Relaxed structures: ZrTaSi

The outermost plane of Zr on both faces of a (001) film of ZrTaSi was replaced by Ti, Nb or Hf. The film has 6 atoms in its cell. They relaxed, at the in-plane lattice that an earlier step gave it.

A (001) film of ZrTaSi, about 7 Å thick (on the ordered crystal's own axes), relaxed in PBEsol (our DFT code):
6
Lattice="3.8138 0 0 0 3.8138 0 0 0 18.1939" pbc="T T F"
Zr 1.907 1.907 6.696
Si 0 0 7.139
Ta 1.907 0 9.097
Ta 0 1.907 9.097
Si 0 0 11.055
Zr 1.907 1.907 11.498

A (001) film of ZrTaSi, about 7 Å thick (on the ordered crystal's own axes), relaxed in LDA (Quantum ESPRESSO):
6
Lattice="3.8138 0 0 0 3.8138 0 0 0 18.1939" pbc="T T F"
Zr 1.907 1.907 6.727
Si 0 0 7.154
Ta 1.907 0 9.097
Ta 0 1.907 9.097
Si 0 0 11.04
Zr 1.907 1.907 11.467

A (001) film of ZrTaSi, about 7 Å thick (on the ordered crystal's own axes), relaxed in r2SCAN (our DFT code):
6
Lattice="3.8138 0 0 0 3.8138 0 0 0 18.1939" pbc="T T F"
Zr 1.907 1.907 6.666
Si 0 0 7.129
Ta 1.907 0 9.097
Ta 0 1.907 9.097
Si 0 0 11.065
Zr 1.907 1.907 11.527

A (001) film of ZrTaSi, about 7 Å thick (on the ordered crystal's own axes), relaxed in mBEEF (VASP):
6
Lattice="3.8138 0 0 0 3.8138 0 0 0 18.1939" pbc="T T F"
Zr 1.907 1.907 6.703
Si 0 0 7.143
Ta 1.907 0 9.097
Ta 0 1.907 9.097
Si 0 0 11.051
Zr 1.907 1.907 11.491

A (001) film of ZrTaSi, about 7 Å thick (on the ordered crystal's own axes), with Ti for the outermost Zr, relaxed in PBEsol (our DFT code):
6
Lattice="3.8138 0 0 0 3.8138 0 0 0 17.8035" pbc="T T F"
Ti 1.907 1.907 6.694
Si 0 0 6.916
Ta 1.907 0 8.902
Ta 0 1.907 8.902
Si 0 0 10.887
Ti 1.907 1.907 11.11

A (001) film of ZrTaSi, about 7 Å thick (on the ordered crystal's own axes), with Ti for the outermost Zr, relaxed in LDA (Quantum ESPRESSO):
6
Lattice="3.8138 0 0 0 3.8138 0 0 0 17.8035" pbc="T T F"
Ti 1.907 1.907 6.73
Si 0 0 6.934
Ta 1.907 0 8.902
Ta 0 1.907 8.902
Si 0 0 10.869
Ti 1.907 1.907 11.074

A (001) film of ZrTaSi, about 7 Å thick (on the ordered crystal's own axes), with Ti for the outermost Zr, relaxed in r2SCAN (our DFT code):
6
Lattice="3.8138 0 0 0 3.8138 0 0 0 17.8035" pbc="T T F"
Ti 1.907 1.907 6.668
Si 0 0 6.904
Ta 1.907 0 8.902
Ta 0 1.907 8.902
Si 0 0 10.899
Ti 1.907 1.907 11.136

A (001) film of ZrTaSi, about 7 Å thick (on the ordered crystal's own axes), with Ti for the outermost Zr, relaxed in mBEEF (VASP):
6
Lattice="3.8138 0 0 0 3.8138 0 0 0 17.8035" pbc="T T F"
Ti 1.907 1.907 6.705
Si 0 0 6.916
Ta 1.907 0 8.902
Ta 0 1.907 8.902
Si 0 0 10.888
Ti 1.907 1.907 11.098

A (001) film of ZrTaSi, about 7 Å thick (on the ordered crystal's own axes), with Nb for the outermost Zr, relaxed in PBEsol (our DFT code):
6
Lattice="3.8138 0 0 0 3.8138 0 0 0 17.8035" pbc="T T F"
Nb 1.907 1.907 6.676
Si 0 0 6.889
Ta 1.907 0 8.902
Ta 0 1.907 8.902
Si 0 0 10.914
Nb 1.907 1.907 11.128

A (001) film of ZrTaSi, about 7 Å thick (on the ordered crystal's own axes), with Nb for the outermost Zr, relaxed in LDA (Quantum ESPRESSO):
6
Lattice="3.8138 0 0 0 3.8138 0 0 0 17.8035" pbc="T T F"
Nb 1.907 1.907 6.706
Si 0 0 6.911
Ta 1.907 0 8.902
Ta 0 1.907 8.902
Si 0 0 10.893
Nb 1.907 1.907 11.098

A (001) film of ZrTaSi, about 7 Å thick (on the ordered crystal's own axes), with Nb for the outermost Zr, relaxed in r2SCAN (our DFT code):
6
Lattice="3.8138 0 0 0 3.8138 0 0 0 17.8035" pbc="T T F"
Nb 1.907 1.907 6.654
Si 0 0 6.868
Ta 1.907 0 8.902
Ta 0 1.907 8.902
Si 0 0 10.935
Nb 1.907 1.907 11.149

A (001) film of ZrTaSi, about 7 Å thick (on the ordered crystal's own axes), with Nb for the outermost Zr, relaxed in mBEEF (VASP):
6
Lattice="3.8138 0 0 0 3.8138 0 0 0 17.8035" pbc="T T F"
Nb 1.907 1.907 6.695
Si 0 0 6.885
Ta 1.907 0 8.902
Ta 0 1.907 8.902
Si 0 0 10.919
Nb 1.907 1.907 11.108

A (001) film of ZrTaSi, about 7 Å thick (on the ordered crystal's own axes), with Hf for the outermost Zr, relaxed in PBEsol (our DFT code):
6
Lattice="3.8138 0 0 0 3.8138 0 0 0 17.8035" pbc="T T F"
Hf 1.907 1.907 6.562
Si 0 0 6.924
Ta 1.907 0 8.902
Ta 0 1.907 8.902
Si 0 0 10.88
Hf 1.907 1.907 11.241

A (001) film of ZrTaSi, about 7 Å thick (on the ordered crystal's own axes), with Hf for the outermost Zr, relaxed in LDA (Quantum ESPRESSO):
6
Lattice="3.8138 0 0 0 3.8138 0 0 0 17.8035" pbc="T T F"
Hf 1.907 1.907 6.598
Si 0 0 6.939
Ta 1.907 0 8.902
Ta 0 1.907 8.902
Si 0 0 10.864
Hf 1.907 1.907 11.205

A (001) film of ZrTaSi, about 7 Å thick (on the ordered crystal's own axes), with Hf for the outermost Zr, relaxed in r2SCAN (our DFT code):
6
Lattice="3.8138 0 0 0 3.8138 0 0 0 17.8035" pbc="T T F"
Hf 1.907 1.907 6.538
Si 0 0 6.912
Ta 1.907 0 8.902
Ta 0 1.907 8.902
Si 0 0 10.891
Hf 1.907 1.907 11.265

A (001) film of ZrTaSi, about 7 Å thick (on the ordered crystal's own axes), with Hf for the outermost Zr, relaxed in mBEEF (VASP):
6
Lattice="3.8138 0 0 0 3.8138 0 0 0 17.8035" pbc="T T F"
Hf 1.907 1.907 6.594
Si 0 0 6.921
Ta 1.907 0 8.902
Ta 0 1.907 8.902
Si 0 0 10.882
Hf 1.907 1.907 11.21
